Ru2Ni2Cd3B2 (P4/mmm)

The starting structure is that of Ru4Al3B2 (P4/mmm), with the Ru on one of its sites replaced by Ni, and Al replaced by Cd.

Method
VASP relaxed the atoms and the lattice in PBE, with PBE PAW potentials (B, Ni_pv, Ru_pv, Cd), a 520 eV cutoff, Gaussian smearing of 0.1 eV and 3×3×9 k-points along the computed cell's own vectors. The spins are collinear and spin–orbit coupling is left out, so no moment has an orbital part. An atom's moment is the part within a sphere round it, so the atoms' moments needn't add up to the cell's.

Computing times, on virtual CPUs of a shared Intel Xeon server
Method | k-points | Work | Runs | Total CPU time
PBE (VASP) | 3×3×9 | 1 cell of 18 atoms, relaxed | 4 | 74 min
A total includes any relaxation, mostly from another method's geometry, and further runs for band edges, spin states, other properties or references, whose cells and meshes can differ.

The PBE formation energy is against the pure elements, each relaxed by the same method, and has no fitted corrections. In a test on known compounds, such values lay typically 0.05 eV per atom from measured enthalpies, and over 0.18 in one case of ten.

Structure
The crystal is tetragonal (P4/mmm). Its 18-atom cell in extended XYZ format, in Å:
18
Lattice="9.0655 0 0 0 9.0655 0 0 0 2.9037" pbc="T T T"
B 2.849 2.849 1.452
B 6.217 2.849 1.452
B 2.849 6.217 1.452
B 6.217 6.217 1.452
Ni 7.223 7.223 0
Ni 1.842 7.223 0
Ni 7.223 1.842 0
Ni 1.842 1.842 0
Ru 6.881 4.533 0
Ru 4.533 6.881 0
Ru 4.533 2.185 0
Ru 2.185 4.533 0
Cd 0 0 1.452
Cd 4.533 4.533 1.452
Cd 3.137 0 1.452
Cd 0 3.137 1.452
Cd 0 5.929 1.452
Cd 5.929 0 1.452

Spin moments in μB, in the same order of atoms:
PBE: 0.00 0.00 0.00 0.00 0.00 0.00 0.00 0.00 0.00 0.00 0.00 0.00 0.00 0.00 0.00 0.00 0.00 0.00

Results
Net spin moment of the 18-atom cell: PBE gives 0.00 μB
Formation energy: PBE gives 0.036 eV/atom
Volume: PBE gives 13.26 Å³ per atom

In PBE the state given has no atom with a moment of 0.1 μB or more, and no gap or one of under 0.1 eV. Its spins started with sizes of 1.5 μB on Ni. The crystal was first relaxed from a start with parallel spins, and two other patterns of signs were then tried at that geometry. Both ended with much the same moments as the first. An order that wasn't tried may lie lower. The relaxation kept the symmetry of the atoms and their starting spins. Any distortions of under 0.02 Å were then averaged out.

As the formation energy is positive, the crystal is unstable against its elements in this method.